Relaxed structures: TaReS4

In TaReS4 at 6 GPa, every S atom was replaced by Se or Te. Each began in the structure of TaReS4, and the atoms and the lattice relaxed at 6 GPa within its symmetry.

TaReS4 (P-3m1), at 6 GPa, relaxed in rev-vdW-DF2 (VASP):
{"group": "P-3m1", "cell": {"a": 3.21, "c": 22.698}, "sites": [["Re", "2d", "1/3", "2/3", 0.1229], ["S", "2d", "1/3", "2/3", 0.3019], ["S", "2d", "1/3", "2/3", 0.4421], ["S", "2d", "1/3", "2/3", 0.8106], ["S", "2d", "1/3", "2/3", 0.9442], ["Ta", "2d", "1/3", "2/3", 0.6276]]}

TaReSe4 (P-3m1), at 6 GPa, relaxed in rev-vdW-DF2 (VASP):
{"group": "P-3m1", "cell": {"a": 3.322, "c": 24.087}, "sites": [["Re", "2d", "1/3", "2/3", 0.1234], ["Se", "2d", "1/3", "2/3", 0.3011], ["Se", "2d", "1/3", "2/3", 0.443], ["Se", "2d", "1/3", "2/3", 0.809], ["Se", "2d", "1/3", "2/3", 0.9446], ["Ta", "2d", "1/3", "2/3", 0.6277]]}

TaReTe4 (P-3m1), at 6 GPa, relaxed in rev-vdW-DF2 (VASP):
{"group": "P-3m1", "cell": {"a": 3.549, "c": 25.799}, "sites": [["Re", "2d", "1/3", "2/3", 0.123], ["Ta", "2d", "1/3", "2/3", 0.628], ["Te", "2d", "1/3", "2/3", 0.3002], ["Te", "2d", "1/3", "2/3", 0.4437], ["Te", "2d", "1/3", "2/3", 0.8094], ["Te", "2d", "1/3", "2/3", 0.9435]]}
